Monoclinic CuInCl4 from first principles

The starting structure is that of MgCl2 (R-3m), with Mg replaced by equal parts of Cu and In in one ordered arrangement.

How was it computed?
Quantum ESPRESSO relaxed the cell in PBE+D3(BJ), with GBRV 1.5 ultrasoft PBE pseudopotentials, cutoffs of 50 Ry for the orbitals and 400 Ry for the density, and Gaussian smearing of 0.1 eV. That geometry also served for LDA (GPAW) and all-electron LDA (VWN) (FLEUR).

Computing times, on virtual CPUs of a shared server
Method | k-points | One run
PBE+D3(BJ) (Quantum ESPRESSO) | 11×11×6 | 3.3 min on 16 CPUs
LDA (GPAW) | 11×11×6 | not given
LDA (VWN) (FLEUR) | 11×11×6 | not given
One run is the wall time to compute the 6-atom cell from scratch, at fixed geometry with those k-points, plus any analysis of its bands, orbitals and charges, which differs between methods.

A machine-learned potential finds that this structure, once disturbed, distorts and gains at least 38 meV per atom.

Where are the atoms?
The crystal is monoclinic (C2/m). Its primitive cell in POSCAR format:
CuInCl4
1.0
5.8671 -1.8589 -0.0458
5.8671 1.8589 -0.0458
-1.0728 0 6.285
Cl Cu In
4 1 1
Direct
0.3859 0.3859 0.1331
0.1269 0.1269 0.3762
0.8731 0.8731 0.6238
0.6141 0.6141 0.8669
0 0 0
0.5 0.5 0.5

In has 6 Cl at 2.48 to 2.59 Å; Cu has 6 Cl at 2.52 to 2.59 Å.

What does the calculation predict?
Property | Method and value
Band gap (eV) | LDA gives 0.45, LDA (VWN) gives 0.45
Volume per atom (Å³) | PBE+D3(BJ) gives 22.82